Crystal record: Pb7SnS8 (Fm-3m)

The starting structure is that of PbS (Fm-3m), with 1/8 of the Pb replaced by Sn in one ordered arrangement.

How was it computed?
r2SCAN: meta-GGA DFT (our DFT code), gave the structure
PBEsol: plane-wave DFT (our DFT code), relaxed for itself
r2SCAN+rVV10+SOC: meta-GGA DFT (our DFT code), relaxed for itself

Computing times, on virtual CPUs of a shared AMD EPYC server
Method | k-points | One run
r2SCAN (our DFT code) | 4×4×4 | 43 s on 1 CPU
r2SCAN (VASP) | 4×4×4 | not given
PBEsol (our DFT code) | 4×4×4 | 24 s on 1 CPU
r2SCAN+rVV10+SOC (our DFT code) | 4×4×4 | 53 s on 2 CPUs
r2SCAN0 (our DFT code) | 2×2×2 | 44 s on 2 CPUs
HSE06 (our DFT code) | 2×2×2 | 56 s on 1 CPU
G0W0@r2SCAN (VASP) | 2×2×2 | not given
One run is the wall time to compute the 16-atom cell from scratch, at fixed geometry with those k-points, plus any analysis of its bands, orbitals and charges, which differs between methods. Semilocal runs correct the energies, forces and stresses of r2SCAN0 (our DFT code) and HSE06 (our DFT code) for a coarse k-mesh, and a single run's time leaves them out.

The formation energy's elemental references include the S8 molecule.

Where are the atoms?
The crystal is cubic (Fm-3m). Its primitive cell in fractional coordinates:
a, b, c = 8.423, 8.423, 8.423 Å; α, β, γ = 60°, 60°, 60°
S 0.2527 0.7473 0.2527
S 0.2527 0.7473 0.7473
S 0.25 0.25 0.25
S 0.2527 0.2527 0.7473
S 0.7473 0.7473 0.2527
S 0.75 0.75 0.75
S 0.7473 0.2527 0.2527
S 0.7473 0.2527 0.7473
Sn 0.5 0.5 0.5
Pb 0 0.5 0
Pb 0 0.5 0.5
Pb 0 0 0
Pb 0 0 0.5
Pb 0.5 0.5 0
Pb 0.5 0 0
Pb 0.5 0 0.5

What does the calculation predict?
Property | r2SCAN | PBEsol | r2SCAN+rVV10+SOC
Band gap (eV) | 0.21 | 0.00 | n/a
Formation energy (eV/atom) | −0.655 | −0.550 | n/a
Volume per atom (Å³) | 26.41 | 25.45 | 25.79
Bulk modulus (GPa) | n/a | 60 | n/a

The r2SCAN gap is so narrow that the bands may be crossed or inverted. r2SCAN0 typically makes a semiconductor's gap 0.7 eV too wide. The hybrid r2SCAN0 in our DFT code disagrees on the band gap, giving 1.12 eV.

What is known of its stability?
The polar vibrations of monochalcogenides of Ge, Sn or Pb are sensitive to the pseudopotential, the basis and, with a narrow gap or none, the k-mesh. Under one functional, two programs can differ on them by tens of cm⁻¹, and even on whether the cell is stable, so a difference between methods needn't come from the functional. At 0 K, PBEsol finds it unstable, with imaginary vibration at the zone centre (down to 25i cm⁻¹), though local-orbital LDA in the program CP2K finds no imaginary vibration at the zone centre.